Crystal record: Fe4PbGe6 (I-42m)

The starting structure is that of MgCo4Ge6 (I-42m), with Co replaced by Fe, and Mg replaced by Pb.

Method
VASP relaxed the atoms and the lattice in PBE, with PBE PAW potentials (Fe_pv, Ge_d, Pb_d), a 520 eV cutoff, Gaussian smearing of 0.1 eV and 6×6×6 k-points along the computed cell's own vectors. The spins are collinear and spin–orbit coupling is left out, so no moment has an orbital part. An atom's moment is the part within a sphere round it, so the atoms' moments needn't add up to the cell's. In a test, such moments on V to Ni lay typically 0.2 to 0.4 μB from measured ordered moments. In a test, a search of spin orders like the one below ended with antiparallel spins for three in four known antiferromagnets, and with parallel ones for seven in eight ferromagnets.

Computing times, on virtual CPUs of a shared Intel Xeon server
Method | k-points | Work | Runs | Total CPU time
PBE (VASP) | 6×6×6 | 1 cell of 11 atoms, relaxed | 7 | 9.2 h
A total includes any relaxation, mostly from another method's geometry, and further runs for band edges, spin states, other properties or references, whose cells and meshes can differ.

The PBE formation energy is against the pure elements, each relaxed by the same method, and has no fitted corrections. In a test on known compounds, such values lay typically 0.05 eV per atom from measured enthalpies, and over 0.18 in one case of ten. It doesn't show whether the crystal is stable against other compounds.

Results
Property | Method and value
Net spin moment of the 11-atom cell | PBE gives 1.92 μB
Formation energy | PBE gives −0.010 eV/atom
Volume | PBE gives 15.86 Å³ per atom

In PBE the state given has parallel spins, and no gap or one of under 0.1 eV. Its spins started with sizes of 3 μB on Fe. The crystal was first relaxed from a start with parallel spins, and two other patterns of signs were then tried at that geometry. The first state is the one given. The nearest other had antiparallel spins that cancel, and lay 3 meV per atom of Fe above it. So small a difference leaves the true order open. The relaxation kept the symmetry of the atoms and their starting spins. Any distortions of under 0.02 Å were then averaged out.

Structure
The crystal is tetragonal (I-42m). Its 11-atom cell in POSCAR format:
Fe4PbGe6
1.0
-3.0984 3.0984 4.5439
3.0984 -3.0984 4.5439
3.0984 3.0984 -4.5439
Fe Ge Pb
4 6 1
Direct
0.4149 0.4149 0.6642
0.7506 0.7506 0.3358
0.5851 0.2494 0
0.2494 0.5851 0
0.4672 0.4672 0.3506
0.1166 0.1166 0.6494
0.5328 0.8834 0
0.8834 0.5328 0
0.5 0 0.5
0 0.5 0.5
0 0 0

Spin moments in μB, in the same order of atoms:
PBE: 0.56 0.56 0.56 0.56 −0.03 −0.03 −0.03 −0.03 −0.04 −0.04 0.00